Relaxed structures: Cr3Pt

One point defect at a time was put into Cr3Pt: Pt vacancy; Cr-on-Pt antisite. The perfect cell has 32 atoms. Its lattice was held, and the atoms relaxed.

A neutral Pt vacancy in Cr3Pt (Pm-3n), 32-atom cell, spin-polarized, relaxed in PBEsol (VASP):
{"group": "Im-3", "cell": {"a": 9.227}, "sites": [["Cr", "24g", 0, 0.115, 0.2366], ["Cr", "24g", 0, 0.3782, 0.2513], ["Pt", "6b", 0, 0, 0.5], ["Pt", "8c", 0.25, 0.25, 0.25]]}

A neutral Cr-on-Pt antisite in Cr3Pt (Pm-3n), 32-atom cell, spin-polarized, relaxed in PBEsol (VASP):
{"group": "Im-3", "cell": {"a": 9.227}, "sites": [["Cr", "2a", 0, 0, 0], ["Cr", "24g", 0, 0.1183, 0.244], ["Cr", "24g", 0, 0.3776, 0.2497], ["Pt", "6b", 0, 0, 0.5], ["Pt", "8c", 0.25, 0.25, 0.25]]}
